Relaxed structures: LiFeSO4F

One point defect at a time was put into LiFeSO4F: Li vacancy; S vacancy; Fe vacancy (site 1 of 2). The perfect cell has 32 atoms. Its lattice was held, and the atoms relaxed.

LiFeSO4F (P-1), spin-polarized, relaxed in r2SCAN:
{"group": "P-1", "cell": {"a": 5.155, "b": 5.482, "c": 7.211, "alpha": 105.88, "beta": 106.71, "gamma": 99.49}, "sites": [["F", "2i", 0.1172, 0.9067, 0.2513], ["Fe", "1a", 0, 0, 0], ["Fe", "1b", 0, 0, 0.5], ["Li", "2i", 0.2832, 0.6439, 0.3011], ["O", "2i", 0.0807, 0.6436, 0.8244], ["O", "2i", 0.2903, 0.7826, 0.597], ["O", "2i", 0.3169, 0.365, 0.6427], ["O", "2i", 0.4123, 0.2386, 0.0809], ["S", "2i", 0.3195, 0.6417, 0.7482]]}

LiFeSO4F (P-1), spin-polarized, relaxed in PBEsol:
{"group": "P-1", "cell": {"a": 5.166, "b": 5.441, "c": 7.239, "alpha": 106.15, "beta": 106.74, "gamma": 99.3}, "sites": [["F", "2i", 0.1136, 0.9063, 0.2492], ["Fe", "1a", 0, 0, 0], ["Fe", "1b", 0, 0, 0.5], ["Li", "2i", 0.2834, 0.6436, 0.3005], ["O", "2i", 0.0811, 0.6463, 0.8252], ["O", "2i", 0.288, 0.785, 0.595], ["O", "2i", 0.314, 0.3608, 0.6399], ["O", "2i", 0.4102, 0.2377, 0.0839], ["S", "2i", 0.3186, 0.6427, 0.7466]]}

A neutral Li vacancy in LiFeSO4F (P-1), 32-atom cell, spin-polarized, relaxed in r2SCAN:
31
Lattice="-4.364 -5.3167 -0.0246 3.0384 -2.4467 6.4786 -2.9052 3.0865 6.5156" pbc="T T T"
F 0.14 -1.089 1.615
O -2.026 -2.785 2.303
Fe -1.089 -1.187 3.201
O 0.41 -2.573 3.816
O -4.793 -2.433 4.045
O -4.445 -4.854 4.12
Li -2.428 -5.072 4.492
Li -3.21 0.296 4.586
S 0.37 -3.677 4.815
S -4.817 -3.628 4.897
F -2.228 -1.274 4.86
O -1.018 -3.814 5.329
O -1.822 1.519 5.498
O 1.308 -3.416 5.911
O -3.811 -3.517 5.969
Fe -1.321 -7.706 6.473
Fe -2.131 -2.381 6.496
O -5.523 -1.219 7.041
O -0.502 -1.25 7.108
O -2.488 -6.291 7.478
O -3.206 -0.837 7.549
F -2.048 -3.355 8.138
S 0.551 -1.077 8.126
S -4.581 -0.951 8.129
Li -1.78 0.393 8.314
O 0.189 0.182 8.847
O 0.525 -2.196 9.111
O -4.589 -2.074 9.114
Fe -3.103 -3.544 9.71
O -2.107 -1.858 10.672
F -4.32 -3.582 11.299

A neutral Li vacancy in LiFeSO4F (P-1), 32-atom cell, spin-polarized, relaxed in PBEsol:
31
Lattice="-4.3851 -5.2888 -0.004 3.0407 -2.449 6.5039 -2.9034 3.032 6.5174" pbc="T T T"
F 0.128 -1.086 1.614
O -2.038 -2.76 2.332
Fe -1.092 -1.195 3.212
O 0.4 -2.555 3.825
O -4.471 -4.859 4.118
O -4.805 -2.419 4.058
Li -2.445 -5.054 4.535
Li -3.215 0.265 4.593
S 0.365 -3.662 4.834
S -4.832 -3.626 4.907
F -2.223 -1.294 4.885
O -1.023 -3.802 5.365
O -1.816 1.494 5.505
O 1.323 -3.401 5.923
O -3.798 -3.533 5.967
Fe -1.338 -7.681 6.52
Fe -2.142 -2.396 6.522
O -5.55 -1.264 7.074
O -0.53 -1.272 7.153
O -2.511 -6.293 7.513
O -3.216 -0.876 7.565
F -2.087 -3.373 8.16
S 0.55 -1.109 8.158
S -4.594 -0.994 8.16
Li -1.781 0.346 8.334
O 0.195 0.159 8.887
O 0.526 -2.236 9.148
O -4.598 -2.116 9.156
Fe -3.114 -3.563 9.747
O -2.112 -1.907 10.689
F -4.319 -3.609 11.35

A neutral S vacancy in LiFeSO4F (P-1), 32-atom cell, spin-polarized, relaxed in r2SCAN (doubtful):
31
Lattice="-4.364 -5.3167 -0.0246 3.0384 -2.4467 6.4786 -2.9052 3.0865 6.5156" pbc="T T T"
F 0.078 -1.112 1.368
O -2.014 -2.896 2.367
Fe -0.827 -1.057 3.215
O 0.464 -2.685 3.656
O -4.168 -5.167 3.869
Li -3.801 -3.349 4.07
O -5.486 -2.428 4.199
Li -3.007 0.434 4.412
S 0.438 -3.695 4.749
F -2.19 -1.263 4.702
F -1.556 -6.422 4.768
O -6.31 -3.185 5.016
O -0.893 -3.763 5.347
Li -2.991 -5.227 5.37
O 1.437 -3.375 5.789
O -3.477 -3.483 5.947
Fe -2.202 -2.455 6.458
O -0.537 -1.302 7.017
O -5.616 -1.114 6.978
O -2.54 -6.212 7.248
O -3.255 -0.79 7.394
S -4.595 -0.971 8.043
S 0.541 -1.047 7.992
Li -1.803 0.394 8.171
F -1.981 -3.268 8.31
O 0.149 0.223 8.67
O -4.559 -2.211 8.85
O 0.652 -2.14 8.986
Fe -3.235 -3.466 9.704
O -2.066 -1.922 10.675
Fe -4.148 -4.559 12.803

A neutral S vacancy in LiFeSO4F (P-1), 32-atom cell, spin-polarized, relaxed in PBEsol (doubtful):
31
Lattice="-4.3851 -5.2888 -0.004 3.0407 -2.449 6.5039 -2.9034 3.032 6.5174" pbc="T T T"
F 0.049 -1.097 1.403
O -2.047 -2.903 2.429
Fe -0.823 -1.036 3.251
O 0.442 -2.648 3.7
O -4.19 -5.119 3.923
Li -3.732 -3.292 3.993
O -5.496 -2.45 4.189
Li -3.029 0.424 4.416
F -2.178 -1.259 4.747
S 0.432 -3.691 4.776
O -6.281 -3.187 5.033
Li -2.966 -5.222 5.397
O -0.904 -3.769 5.392
O 1.458 -3.398 5.807
O -3.453 -3.424 5.927
Fe -2.183 -2.459 6.492
O -0.544 -1.361 7.018
O -5.631 -1.144 6.999
O -2.571 -6.193 7.29
O -3.261 -0.836 7.453
S 0.529 -1.091 8.011
S -4.619 -1.027 8.085
F -2.032 -3.295 8.287
Li -1.845 0.363 8.257
O 0.103 0.175 8.694
O -4.607 -2.285 8.875
O 0.647 -2.188 9.013
Fe -3.263 -3.512 9.721
O -2.078 -1.964 10.668
F -4.459 -3.381 11.326
Fe -4.152 -4.601 12.847

A neutral Fe vacancy (site 1 of 2) in LiFeSO4F (P-1), 32-atom cell, spin-polarized, relaxed in r2SCAN:
{"group": "P-1", "cell": {"a": 6.878, "b": 7.562, "c": 7.773, "alpha": 63.93, "beta": 85.83, "gamma": 89.55}, "sites": [["F", "2i", 0.0954, 0.7462, 0.9593], ["F", "2i", 0.3871, 0.7328, 0.5308], ["Fe", "1h", 0.5, 0.5, 0.5], ["Fe", "2i", 0.242, 0.7449, 0.755], ["Li", "2i", 0.1179, 0.6116, 0.2111], ["Li", "2i", 0.3235, 0.9201, 0.252], ["O", "2i", 0.0202, 0.3162, 0.3443], ["O", "2i", 0.0577, 0.8126, 0.3114], ["O", "2i", 0.2041, 0.0446, 0.5654], ["O", "2i", 0.2352, 0.3769, 0.5391], ["O", "2i", 0.2884, 0.447, 0.9141], ["O", "2i", 0.3015, 0.1044, 0.9721], ["O", "2i", 0.4296, 0.667, 0.2081], ["O", "2i", 0.498, 0.7849, 0.8583], ["S", "2i", 0.0991, 0.2246, 0.5388], ["S", "2i", 0.4115, 0.2745, 0.955]]}

A neutral Fe vacancy (site 1 of 2) in LiFeSO4F (P-1), 32-atom cell, spin-polarized, relaxed in PBEsol:
{"group": "P-1", "cell": {"a": 6.87, "b": 7.586, "c": 7.752, "alpha": 63.61, "beta": 86.42, "gamma": 89.55}, "sites": [["F", "2i", 0.0953, 0.7491, 0.9553], ["F", "2i", 0.3858, 0.731, 0.5295], ["Fe", "1h", 0.5, 0.5, 0.5], ["Fe", "2i", 0.2427, 0.7431, 0.7544], ["Li", "2i", 0.111, 0.6119, 0.2095], ["Li", "2i", 0.3219, 0.9177, 0.2524], ["O", "2i", 0.0191, 0.3205, 0.3437], ["O", "2i", 0.0544, 0.8131, 0.3083], ["O", "2i", 0.2047, 0.044, 0.5639], ["O", "2i", 0.2395, 0.3757, 0.541], ["O", "2i", 0.2854, 0.4468, 0.9123], ["O", "2i", 0.3023, 0.1035, 0.9717], ["O", "2i", 0.4288, 0.6652, 0.209], ["O", "2i", 0.4969, 0.7848, 0.8564], ["S", "2i", 0.1007, 0.2242, 0.5397], ["S", "2i", 0.4117, 0.2748, 0.9546]]}
